Relaxed structures: Mn4SeTe3

In Mn4SeTe3, every Mn atom was replaced by Mg, Ni or Zn. Each began in the structure of Mn4SeTe3, and the atoms and the lattice relaxed within its symmetry.

Mn4SeTe3 (started in P4mm), spin-polarized, unstable to distortion according to a learned potential, relaxed in rev-vdW-DF2 (VASP):
{"group": "Pmm2", "cell": {"a": 4.063, "b": 4.064, "c": 12.055}, "sites": [["Mn", "1b", 0, 0.5, 0.0123], ["Mn", "1b", 0, 0.5, 0.4938], ["Mn", "1c", 0.5, 0, 0.0123], ["Mn", "1c", 0.5, 0, 0.4938], ["Se", "1a", 0, 0, 0.1297], ["Te", "1a", 0, 0, 0.6355], ["Te", "1d", 0.5, 0.5, 0.3523], ["Te", "1d", 0.5, 0.5, 0.8704]]}

Mg4SeTe3 (P4mm), relaxed in rev-vdW-DF2 (VASP):
{"group": "P4mm", "cell": {"a": 4.753, "c": 10.235}, "sites": [["Mg", "2c", 0, 0.5, 0.5127], ["Mg", "2c", 0, 0.5, 0.9782], ["Se", "1a", 0, 0, 0.8628], ["Te", "1a", 0, 0, 0.361], ["Te", "1b", 0.5, 0.5, 0.1298], ["Te", "1b", 0.5, 0.5, 0.6648]]}

Zn4SeTe3 (Pmm2), held on the lattice of Mn4SeTe3, relaxed in rev-vdW-DF2 (VASP):
{"group": "Pmm2", "cell": {"a": 4.063, "b": 4.064, "c": 12.052}, "sites": [["Se", "1a", 0, 0, 0.862], ["Te", "1a", 0, 0, 0.3603], ["Te", "1d", 0.5, 0.5, 0.1342], ["Te", "1d", 0.5, 0.5, 0.6528], ["Zn", "1b", 0, 0.5, 0.5069], ["Zn", "1b", 0, 0.5, 0.9884], ["Zn", "1c", 0.5, 0, 0.507], ["Zn", "1c", 0.5, 0, 0.9884]]}
